Relaxed structures: Ba2SnTiO6

The crystal structure of Ba2SnTiO6 was changed from P4/mmm to Fm-3m or Pmm2. The composition was held, and the atoms and the lattice relaxed within each structure's symmetry.

Ba2SnTiO6 (P4/mmm), started as P4/mmm, unstable to distortion according to a learned potential, relaxed in WC (SIESTA):
{"group": "P4/mmm", "cell": {"a": 5.742, "c": 4.088}, "sites": [["Ba", "2f", 0, 0.5, 0], ["O", "1a", 0, 0, 0], ["O", "1c", 0.5, 0.5, 0], ["O", "4k", 0.2578, 0.2578, 0.5], ["Sn", "1b", 0, 0, 0.5], ["Ti", "1d", 0.5, 0.5, 0.5]]}

Ba2SnTiO6 (Fm-3m), relaxed in WC (SIESTA):
{"group": "Fm-3m", "cell": {"a": 8.135}, "sites": [["Ba", "8c", 0.25, 0.25, 0.25], ["O", "24e", 0, 0, 0.2426], ["Sn", "4b", 0, 0, 0.5], ["Ti", "4a", 0, 0, 0]]}
